Relaxed structures: SrCd

In SrCd, every Cd atom was replaced by Hg or Tl. Each began in the structure of SrCd, and the atoms and the lattice relaxed within its symmetry.

SrCd (Pm-3m), relaxed in PBEsol (VASP):
{"group": "Pm-3m", "cell": {"a": 3.975}, "sites": [["Cd", "1a", 0, 0, 0], ["Sr", "1b", 0.5, 0.5, 0.5]]}

SrHg (Pm-3m), relaxed in LDA (GPAW):
{"group": "Pm-3m", "cell": {"a": 3.864}, "sites": [["Hg", "1a", 0, 0, 0], ["Sr", "1b", 0.5, 0.5, 0.5]]}

SrHg (Pm-3m), relaxed in SCAN (VASP):
{"group": "Pm-3m", "cell": {"a": 3.935}, "sites": [["Hg", "1a", 0, 0, 0], ["Sr", "1b", 0.5, 0.5, 0.5]]}

SrTl (Pm-3m), relaxed in LDA (GPAW):
{"group": "Pm-3m", "cell": {"a": 3.953}, "sites": [["Sr", "1b", 0.5, 0.5, 0.5], ["Tl", "1a", 0, 0, 0]]}

SrTl (Pm-3m), relaxed in SCAN (VASP):
{"group": "Pm-3m", "cell": {"a": 4.031}, "sites": [["Sr", "1b", 0.5, 0.5, 0.5], ["Tl", "1a", 0, 0, 0]]}

SrTl (Pm-3m), held on the lattice of SrCd, relaxed in PBEsol (VASP):
{"group": "Pm-3m", "cell": {"a": 3.975}, "sites": [["Sr", "1b", 0.5, 0.5, 0.5], ["Tl", "1a", 0, 0, 0]]}

SrTl (Pm-3m), held on the lattice of SrCd, relaxed in LDA (GPAW):
{"group": "Pm-3m", "cell": {"a": 3.902}, "sites": [["Sr", "1b", 0.5, 0.5, 0.5], ["Tl", "1a", 0, 0, 0]]}

SrTl (Pm-3m), held on the lattice of SrCd, relaxed in SCAN (VASP):
{"group": "Pm-3m", "cell": {"a": 4.012}, "sites": [["Sr", "1b", 0.5, 0.5, 0.5], ["Tl", "1a", 0, 0, 0]]}
